Crystal record: Cu4Hg2Sn2SeSTe6 (Cm)

Cu4Hg2Sn2SeSTe6 was built from Cu2HgSnSeTe3 (Cm) by replacing 50% of the Se by S in an ordered pattern.

Method
Structure relaxed by r2SCAN in the program VASP. Relaxed separately: PBEsol (VASP) and the machine-learned potential MACE-MPA-0.

Computing times, on virtual CPUs of a shared Intel Xeon server
Method | k-points | One run
r2SCAN (VASP) | 4×4×4 | not given
r2SCAN (GPAW) | 4×4×4 | 20 min on 8 CPUs
PBEsol (VASP) | 4×4×4 | not given
rMS-RPBEl (VASP) | 4×4×4 | not given
HSE06 (VASP) | 4×4×4 | not given
MACE-MPA-0 | n/a | under 1 s on 1 CPU
One run is the wall time to compute the 16-atom cell from scratch, at fixed geometry with those k-points, plus any analysis of its bands, orbitals and charges, which differs between methods. HSE06 (VASP) takes its exact exchange from every second k-point along each axis.

The formation energy's elemental references include the S8 molecule.

Structure
data_Cu4Hg2Sn2SeSTe6
_symmetry_space_group_name_H-M 'Cm'
_symmetry_Int_Tables_number 8
_cell_length_a 12.074
_cell_length_b 8.673
_cell_length_c 8.665
_cell_angle_alpha 90
_cell_angle_beta 90.5
_cell_angle_gamma 90
loop_
_atom_site_label
_atom_site_fract_x
_atom_site_fract_y
_atom_site_fract_z
Cu1 0.0025 0.2628 0.4985
Cu2 0.4931 0.2766 0.9978
S1 0.8921 0 0.9948
Se1 0.396 0 0.4986
Sn1 0.7619 0 0.7687
Sn2 0.2601 0 0.263
Te1 0.9003 0 0.508
Te2 0.4017 0 0.0091
Te3 0.1122 0.2462 0.2467
Te4 0.1127 0.2531 0.7529
Hg1 0.7596 0 0.2424
Hg2 0.2592 0 0.7477

Properties
Property | r2SCAN | PBEsol | MACE-MPA-0
Formation energy (eV/atom) | −0.222 | −0.151 | −0.205
Volume per atom (Å³) | 28.35 | 27.65 | 29.32
Bulk modulus (GPa) | n/a | n/a | 42

It has no band gap in r2SCAN.

Stability
At 0 K, MACE-MPA-0 finds no imaginary vibration at the zone centre.